Relaxed structures: In3Cu5O4

Hydrostatic pressure was applied to In3Cu5O4. The atoms and the lattice relaxed at each pressure.

In3Cu5O4 (Cm), unstable to distortion according to a learned potential, relaxed in r2SCAN (VASP):
{"group": "Cm", "cell": {"a": 5.932, "b": 6.217, "c": 10.303, "beta": 90.69}, "sites": [["Cu", "2a", 0.2283, 0.5, 0.4163], ["Cu", "2a", 0.2438, 0, 0.4173], ["Cu", "2a", 0.2771, 0.5, 0.7903], ["Cu", "4b", 0.4829, 0.2442, 0.6105], ["In", "2a", 0.3556, 0, 0.9123], ["In", "4b", 0.4801, 0.2626, 0.1522], ["O", "2a", 0.0103, 0, 0.9015], ["O", "2a", 0.4833, 0, 0.3059], ["O", "2a", 0.4874, 0.5, 0.5171], ["O", "2a", 0.4884, 0, 0.7138]]}

In3Cu5O4 (Cm), unstable to distortion according to a learned potential, relaxed in PBE (VASP):
{"group": "Cm", "cell": {"a": 6.051, "b": 6.338, "c": 10.363, "beta": 90.92}, "sites": [["Cu", "2a", 0.2314, 0.5, 0.4164], ["Cu", "2a", 0.2461, 0, 0.4172], ["Cu", "2a", 0.2739, 0.5, 0.7925], ["Cu", "4b", 0.4867, 0.2446, 0.609], ["In", "2a", 0.3456, 0, 0.9094], ["In", "4b", 0.4802, 0.2624, 0.1525], ["O", "2a", 0.0012, 0, 0.9069], ["O", "2a", 0.4854, 0, 0.3078], ["O", "2a", 0.4909, 0.5, 0.5162], ["O", "2a", 0.4918, 0, 0.7106]]}

In3Cu5O4 (Cm), at 2.5 GPa, relaxed in r2SCAN (VASP):
{"group": "Cm", "cell": {"a": 5.861, "b": 6.118, "c": 10.26, "beta": 90.52}, "sites": [["Cu", "2a", 0.2309, 0.5, 0.4146], ["Cu", "2a", 0.2474, 0, 0.4162], ["Cu", "2a", 0.2751, 0.5, 0.7907], ["Cu", "4b", 0.48, 0.2436, 0.6111], ["In", "2a", 0.3559, 0, 0.9154], ["In", "4b", 0.4827, 0.2644, 0.1502], ["O", "2a", 0.0073, 0, 0.9042], ["O", "2a", 0.4818, 0, 0.7166], ["O", "2a", 0.4866, 0, 0.3032], ["O", "2a", 0.4896, 0.5, 0.5165]]}

In3Cu5O4 (Cm), at 2.5 GPa, relaxed in PBE (VASP):
{"group": "Cm", "cell": {"a": 5.962, "b": 6.216, "c": 10.323, "beta": 90.6}, "sites": [["Cu", "2a", 0.2311, 0.5, 0.4144], ["Cu", "2a", 0.2458, 0, 0.415], ["Cu", "2a", 0.2743, 0.5, 0.7932], ["Cu", "4b", 0.4836, 0.2441, 0.61], ["In", "2a", 0.3494, 0, 0.9132], ["In", "4b", 0.4841, 0.2645, 0.1503], ["O", "2a", 0.001, 0, 0.9094], ["O", "2a", 0.4862, 0, 0.3045], ["O", "2a", 0.4869, 0, 0.7141], ["O", "2a", 0.4898, 0.5, 0.5156]]}

In3Cu5O4 (Cm), at 5 GPa, relaxed in r2SCAN (VASP):
{"group": "Cm", "cell": {"a": 5.8, "b": 6.038, "c": 10.222, "beta": 90.44}, "sites": [["Cu", "2a", 0.2326, 0.5, 0.4135], ["Cu", "2a", 0.2489, 0, 0.4149], ["Cu", "2a", 0.273, 0.5, 0.7906], ["Cu", "4b", 0.4785, 0.2432, 0.6118], ["In", "2a", 0.3566, 0, 0.9179], ["In", "4b", 0.4858, 0.2657, 0.1488], ["O", "2a", 0.0051, 0, 0.9056], ["O", "2a", 0.4755, 0, 0.7188], ["O", "2a", 0.4885, 0, 0.3012], ["O", "2a", 0.4912, 0.5, 0.5162]]}

In3Cu5O4 (Cm), at 5 GPa, relaxed in PBE (VASP):
{"group": "Cm", "cell": {"a": 5.88, "b": 6.109, "c": 10.316, "beta": 90.44}, "sites": [["Cu", "2a", 0.2307, 0.5, 0.4132], ["Cu", "2a", 0.2453, 0, 0.4134], ["Cu", "2a", 0.2749, 0.5, 0.7931], ["Cu", "4b", 0.4809, 0.2433, 0.6107], ["In", "2a", 0.3534, 0, 0.9161], ["In", "4b", 0.4876, 0.2655, 0.1488], ["O", "2a", 0.0012, 0, 0.9108], ["O", "2a", 0.4819, 0, 0.717], ["O", "2a", 0.4866, 0, 0.3021], ["O", "2a", 0.4892, 0.5, 0.5152]]}

In3Cu5O4 (Cm), at 7.5 GPa, relaxed in r2SCAN (VASP):
{"group": "Cm", "cell": {"a": 5.743, "b": 5.968, "c": 10.179, "beta": 91.25}, "sites": [["Cu", "2a", 0.2425, 0.5, 0.413], ["Cu", "2a", 0.2576, 0, 0.4133], ["Cu", "2a", 0.2616, 0.5, 0.7891], ["Cu", "4b", 0.4759, 0.2441, 0.6132], ["In", "2a", 0.3516, 0, 0.92], ["In", "4b", 0.4906, 0.2666, 0.1479], ["O", "2a", 0.0038, 0, 0.5168], ["O", "2a", 0.4571, 0, 0.7202], ["O", "2a", 0.4957, 0, 0.2997], ["O", "2a", 0.4972, 0.5, 0.9056]]}

In3Cu5O4 (Cm), at 7.5 GPa, relaxed in PBE (VASP):
{"group": "Cm", "cell": {"a": 5.807, "b": 6.022, "c": 10.304, "beta": 90.62}, "sites": [["Cu", "2a", 0.2342, 0.5, 0.4123], ["Cu", "2a", 0.2484, 0, 0.4121], ["Cu", "2a", 0.2714, 0.5, 0.7922], ["Cu", "4b", 0.4785, 0.2428, 0.6115], ["In", "2a", 0.354, 0, 0.9186], ["In", "4b", 0.4908, 0.2664, 0.1478], ["O", "2a", 0.4721, 0, 0.7193], ["O", "2a", 0.4895, 0, 0.3003], ["O", "2a", 0.4934, 0.5, 0.5153], ["O", "2a", 0.4984, 0.5, 0.9115]]}
